In3GaAl2As2Sb4 (Cm)

In3GaAl2As2Sb4 was derived from Ga2AlAsSb2 (Cm; itself made from GaSb by substitution) by replacing 75% of the Ga by In in an ordered pattern.

How was it computed?
We optimised the atoms and lattice with plane-wave PBE in VASP, keeping the symmetry. For comparison we relaxed it with the machine-learned potential MACE-MPA-0.

Computing times, on virtual CPUs of a shared server
Method | k-points | One run
PBE (VASP) | 6×6×3 | 3.5 min on 2 CPUs
MACE-MPA-0 | n/a | under 1 s on 1 CPU
One run is the wall time to compute the 12-atom cell from scratch, at fixed geometry with those k-points, plus any analysis of its bands, orbitals and charges, which differs between methods.

Where are the atoms?
{"space_group": "Cm (No. 8)", "abc_angstrom": [16.462, 4.434, 10.543], "angles": [90, 105.69, 90], "sites": [["Al", "2a", 0.1068, 0, 0.2334], ["Al", "2a", 0.717, 0, 0.9495], ["In", "2a", 0.399, 0, 0.2781], ["Ga", "2a", 0.0502, 0, 0.6036], ["In", "2a", 0.7802, 0, 0.5659], ["In", "2a", 0.4468, 0, 0.8718], ["As", "2a", 0.9948, 0, 0.355], ["As", "2a", 0.9367, 0, 0.724], ["Sb", "2a", 0.2626, 0, 0.3976], ["Sb", "2a", 0.6442, 0, 0.6864], ["Sb", "2a", 0.5978, 0, 0.083], ["Sb", "2a", 0.3142, 0, 0.0015]]}

Ga has 2 As at 2.53 and 2 Sb at 2.71 Å.

What does the calculation predict?
Property | Method and value
Formation energy (eV/atom) | PBE gives −0.171, MACE-MPA-0 gives −0.189
Volume per atom (Å³) | PBE gives 30.87, MACE-MPA-0 gives 30.68
Bulk modulus (GPa) | MACE-MPA-0 gives 48

It has no band gap in PBE.

What is known of its stability?
At 0 K, MACE-MPA-0 finds no imaginary vibration in a supercell of 24 atoms.